Relaxed structures: MgZn2O3

The amount of N in MgZn2O3 was varied, by putting it in place of one O atom (site 3 of 6) in cells of 36 and 12 atoms. In each cell the atoms and the lattice relaxed.

N substituting for O (site 3 of 6) in MgZn2O3 (P3m1), 5.56% N, spin-polarized, relaxed in PBEsol (VASP):
{"group": "P31m", "cell": {"a": 5.634, "c": 15.551}, "sites": [["Mg", "1a", 0, 0, 0.5045], ["Mg", "2b", "1/3", "2/3", 0.5012], ["Mg", "3c", 0, 0.3346, 0.6688], ["N", "1a", 0, 0, 0.3718], ["O", "1a", 0, 0, 0.0398], ["O", "1a", 0, 0, 0.7043], ["O", "2b", "1/3", "2/3", 0.0386], ["O", "2b", "1/3", "2/3", 0.3721], ["O", "2b", "1/3", "2/3", 0.7057], ["O", "3c", 0, 0.3327, 0.872], ["O", "3c", 0, 0.3356, 0.2054], ["O", "3c", 0, 0.3358, 0.5416], ["Zn", "1a", 0, 0, 0.168], ["Zn", "1a", 0, 0, 0.8317], ["Zn", "2b", "1/3", "2/3", 0.1664], ["Zn", "2b", "1/3", "2/3", 0.8327], ["Zn", "3c", 0, 0.3259, 0.3341], ["Zn", "3c", 0, 0.3324, 0.9997]]}

N substituting for O (site 3 of 6) in MgZn2O3 (P3m1), 16.7% N, relaxed in PBEsol (VASP):
12
Lattice="-3.2301 0 0 1.615 -2.7973 0 0 0 15.7797" pbc="T T T"
O 0 0 0.616
Zn 0 0 2.604
O 0 -1.865 3.211
Zn 0 -1.865 5.232
N 0 0 5.849
Mg 0 0 7.945
O 0 -1.865 8.595
Mg 0 -1.865 10.562
O 0 0 11.166
Zn 0 0 13.131
O 0 -1.865 13.783
Zn 0 -1.865 15.76
